Relaxed structures: Ti6Pt7Al16

In Ti6Pt7Al16, one Al atom in 16 (12-fold site) was replaced by Cd or Sn. All runs used one cell of 29 atoms, in which the atoms and the lattice relaxed.

Ti6Pt7Al16 (Fm-3m), relaxed in PBE (VASP):
{"group": "Fm-3m", "cell": {"a": 12.237}, "sites": [["Al", "32f", 0.1203, 0.1203, 0.3797], ["Al", "32f", 0.16, 0.16, 0.16], ["Pt", "4b", 0, 0, 0.5], ["Pt", "24d", 0, 0.25, 0.25], ["Ti", "24e", 0, 0, 0.1726]]}

Ti6Pt7Al16 (Fm-3m), relaxed in TPSS (VASP):
{"group": "Fm-3m", "cell": {"a": 12.178}, "sites": [["Al", "32f", 0.1203, 0.1203, 0.3797], ["Al", "32f", 0.1604, 0.1604, 0.1604], ["Pt", "4b", 0, 0, 0.5], ["Pt", "24d", 0, 0.25, 0.25], ["Ti", "24e", 0, 0, 0.1752]]}

Cd substituting for Al (12-fold site) in Ti6Pt7Al16 (Fm-3m), 1 in 16, relaxed in PBE (VASP):
{"group": "R3m", "cell": {"a": 8.726, "c": 21.211}, "sites": [["Al", "3a", 0, 0, 0.1582], ["Al", "3a", 0, 0, 0.3794], ["Al", "3a", 0, 0, 0.6212], ["Al", "9b", 0.0147, 0.5073, 0.1269], ["Al", "9b", 0.0923, 0.5461, 0.3874], ["Al", "9b", 0.1724, 0.3447, 0.2066], ["Al", "9b", 0.2113, 0.4225, 0.9472], ["Cd", "3a", 0, 0, 0.8395], ["Pt", "3a", 0, 0, 0.501], ["Pt", "9b", 0.0002, 0.5001, 0.0003], ["Pt", "9b", 0.1752, 0.3503, 0.8322], ["Ti", "9b", 0.1079, 0.554, 0.7227], ["Ti", "9b", 0.2151, 0.4303, 0.6103]]}

Sn substituting for Al (12-fold site) in Ti6Pt7Al16 (Fm-3m), 1 in 16, relaxed in PBE (VASP):
{"group": "R3m", "cell": {"a": 8.712, "c": 21.314}, "sites": [["Al", "3a", 0, 0, 0.1585], ["Al", "3a", 0, 0, 0.3795], ["Al", "3a", 0, 0, 0.6214], ["Al", "9b", 0.0215, 0.5107, 0.1247], ["Al", "9b", 0.0933, 0.5466, 0.3873], ["Al", "9b", 0.1727, 0.3453, 0.2073], ["Al", "9b", 0.2127, 0.4255, 0.9468], ["Pt", "3a", 0, 0, 0.5021], ["Pt", "9b", 0.1667, 0.3333, 0.3342], ["Pt", "9b", 0.1733, 0.3465, 0.8317], ["Sn", "3a", 0, 0, 0.8452], ["Ti", "9b", 0.1066, 0.5533, 0.7223], ["Ti", "9b", 0.2096, 0.4191, 0.6102]]}

Sn substituting for Al (12-fold site) in Ti6Pt7Al16 (Fm-3m), 1 in 16, relaxed in TPSS (VASP):
{"group": "R3m", "cell": {"a": 8.671, "c": 21.193}, "sites": [["Al", "3a", 0, 0, 0.1594], ["Al", "3a", 0, 0, 0.3796], ["Al", "3a", 0, 0, 0.6216], ["Al", "9b", 0.0207, 0.5104, 0.1249], ["Al", "9b", 0.0942, 0.5471, 0.3872], ["Al", "9b", 0.1727, 0.3453, 0.2073], ["Al", "9b", 0.2134, 0.4268, 0.9467], ["Pt", "3a", 0, 0, 0.5022], ["Pt", "9b", 0.1667, 0.3334, 0.3342], ["Pt", "9b", 0.1731, 0.3462, 0.8316], ["Sn", "3a", 0, 0, 0.8452], ["Ti", "9b", 0.1032, 0.5516, 0.7233], ["Ti", "9b", 0.2075, 0.415, 0.6089]]}
